Relaxed structures: Nb2O5

In Nb2O5, every Nb atom was replaced by V or Ta. Each began in the structure of Nb2O5, and the atoms and the lattice relaxed within its symmetry.

V2O5 (C2/m), relaxed in PBEsol (VASP):
{"group": "C2/m", "cell": {"a": 11.526, "b": 3.547, "c": 4.287, "beta": 90.44}, "sites": [["O", "2a", 0, 0, 0], ["O", "4i", 0.1466, 0, 0.4784], ["O", "4i", 0.1817, 0.5, 0.0027], ["V", "4i", 0.1484, 0, 0.1073]]}

Ta2O5 (C2/m), relaxed in PBEsol (VASP):
{"group": "C2/m", "cell": {"a": 13.012, "b": 3.845, "c": 3.868, "beta": 90.11}, "sites": [["O", "2a", 0, 0, 0], ["O", "4i", 0.1496, 0, 0.5028], ["O", "4i", 0.1852, 0.5, 0.0005], ["Ta", "4i", 0.1462, 0, 0.0093]]}

V2O5 (C2/m), held on the lattice of Nb2O5, relaxed in PBEsol (VASP):
{"group": "C2/m", "cell": {"a": 12.873, "b": 3.818, "c": 3.949, "beta": 90.65}, "sites": [["O", "2a", 0, 0, 0], ["O", "4i", 0.1466, 0, 0.474], ["O", "4i", 0.1848, 0.5, 0.9966], ["V", "4i", 0.1448, 0, 0.0676]]}
